Orthorhombic Pt2CuIn from first principles

This crystal was derived from Pt2CuGa (Cmmm) by replacing Ga by In.

The geometry is from PBEsol (420 eV cutoff) under symmetry constraints. Values from the machine-learned potential PET-MAD-S 1.6 follow a separate relaxation.

Computing times, on virtual CPUs of a shared AMD EPYC server
Method | k-points | One run
PBEsol | 8×8×13 | 39 s on 1 CPU
r2SCAN | 8×8×13 | 22 s on 1 CPU
HSE06 | 7×7×11 | 33 s on 4 CPUs
PET-MAD-S 1.6 | n/a | under 1 s on 1 CPU
One run is the wall time to compute the 4-atom cell from scratch, at fixed geometry with those k-points, plus any analysis of its bands, orbitals and charges, which differs between methods.

The plasma energy is the unscreened one, from the bands' slopes on the Fermi surface, which was sampled on a fine grid of its own, and not on the k-mesh. It is not the plasmon's energy, which is shifted by transitions between bands. Among metals that have been measured, Drude fits to optical data mostly come within 10% of such values for simple and noble metals. They are up to about 40% lower for transition metals and their compounds, and lower still for strongly correlated ones. The mean over directions is a root mean square. Spin-orbit coupling can matter with Pt: in tests on metals with 5d elements, it lowered the plasma energy by 5% typically and 17% at most. The product ρλ of resistivity and mean free path follows from the Fermi surface alone, which was sampled on a fine grid of its own, and not on the k-mesh. It assumes one mean free path λ for all electrons, and gives neither ρ nor λ by itself. The smaller it is, the less resistivity a thin film's or wire's surfaces add. As a guide to real films it is rough: among metals that have been measured, fits to resistivity against thickness match it for some, and are larger for most, at times tenfold. The mean over directions is a harmonic one. Spin-orbit coupling can matter with Pt: in tests on W and Pt, it raised ρλ by 10 to 25%.

The crystal is orthorhombic (Cmmm). Its primitive cell in POSCAR format:
Pt2CuIn
1.0
2.8357 -3.6809 0
2.8357 3.6809 0
0 0 2.9262
Cu In Pt
1 1 2
Direct
0.5 0.5 0.5
0 0 0.5
0 0.5 0
0.5 0 0

Property | Method and value
Formation energy (eV/atom) | PBEsol gives −0.295, PET-MAD-S 1.6 gives −0.359
Volume per atom (Å³) | PBEsol gives 15.27, PET-MAD-S 1.6 gives 15.50
Drude plasma energy (mean over directions), in eV | PBEsol gives 6.05
Resistivity times mean free path, ρλ (mean over directions), in 10⁻¹⁶ Ω m² | PBEsol gives 11.4

It has no band gap in PBEsol. It has none in HSE06 either.

At 0 K, PBEsol finds no imaginary vibration in a supercell of 180 atoms.